Relaxed structures: MnFePtNi

In MnFePtNi, one Ni atom in 8 was replaced by Li, Cu or Au. All runs used one cell of 32 atoms, in which the atoms and the lattice relaxed.

Li substituting for Ni in MnFePtNi (Imm2), 1 in 8, spin-polarized, relaxed in PBEsol:
{"group": "Fmm2", "cell": {"a": 7.332, "b": 14.479, "c": 14.596}, "sites": [["Fe", "8b", 0.25, 0.25, 0.4998], ["Fe", "8c", 0, 0.1247, 0.749], ["Fe", "8c", 0, 0.1264, 0.2535], ["Fe", "8d", 0.2468, 0, 0.4963], ["Li", "4a", 0, 0, 0.1259], ["Mn", "4a", 0, 0, 0.3747], ["Mn", "4a", 0, 0, 0.8763], ["Mn", "8c", 0, 0.2499, 0.876], ["Mn", "16e", 0.2452, 0.1271, 0.6257], ["Ni", "4a", 0, 0, 0.625], ["Ni", "8c", 0, 0.2478, 0.1253], ["Ni", "16e", 0.2486, 0.125, 0.8754], ["Pt", "8b", 0.25, 0.25, 0.2495], ["Pt", "8c", 0, 0.1234, 0.0002], ["Pt", "8c", 0, 0.1255, 0.4985], ["Pt", "8d", 0.2484, 0, 0.2486]]}

Cu substituting for Ni in MnFePtNi (Imm2), 1 in 8, spin-polarized, relaxed in PBEsol:
{"group": "Fmm2", "cell": {"a": 7.336, "b": 14.473, "c": 14.61}, "sites": [["Cu", "4a", 0, 0, 0.1251], ["Fe", "8b", 0.25, 0.25, 0.4996], ["Fe", "8c", 0, 0.1252, 0.7495], ["Fe", "8c", 0, 0.1259, 0.2521], ["Fe", "8d", 0.2482, 0, 0.4979], ["Mn", "4a", 0, 0, 0.3756], ["Mn", "4a", 0, 0, 0.8759], ["Mn", "8c", 0, 0.2498, 0.3757], ["Mn", "16e", 0.2473, 0.1263, 0.6258], ["Ni", "4a", 0, 0, 0.6251], ["Ni", "8c", 0, 0.2492, 0.1254], ["Ni", "16e", 0.2495, 0.1252, 0.8754], ["Pt", "8b", 0.25, 0.25, 0.2494], ["Pt", "8c", 0, 0.1252, 0.9989], ["Pt", "8c", 0, 0.1253, 0.4988], ["Pt", "8d", 0.2495, 0, 0.7496]]}

Au substituting for Ni in MnFePtNi (Imm2), 1 in 8, spin-polarized, relaxed in PBEsol:
{"group": "Fmm2", "cell": {"a": 7.36, "b": 14.571, "c": 14.76}, "sites": [["Au", "4a", 0, 0, 0.1247], ["Fe", "8b", 0.25, 0.25, 0.4987], ["Fe", "8c", 0, 0.1264, 0.2543], ["Fe", "8c", 0, 0.1268, 0.7505], ["Fe", "8d", 0.2456, 0, 0.4947], ["Mn", "4a", 0, 0, 0.3753], ["Mn", "4a", 0, 0, 0.8779], ["Mn", "8c", 0, 0.2487, 0.375], ["Mn", "16e", 0.2421, 0.1285, 0.6262], ["Ni", "4a", 0, 0, 0.6243], ["Ni", "8c", 0, 0.2487, 0.1255], ["Ni", "16e", 0.2497, 0.126, 0.8754], ["Pt", "8b", 0.25, 0.25, 0.25], ["Pt", "8c", 0, 0.1256, 0.4982], ["Pt", "8c", 0, 0.129, 0.9956], ["Pt", "8d", 0.2409, 0, 0.7531]]}
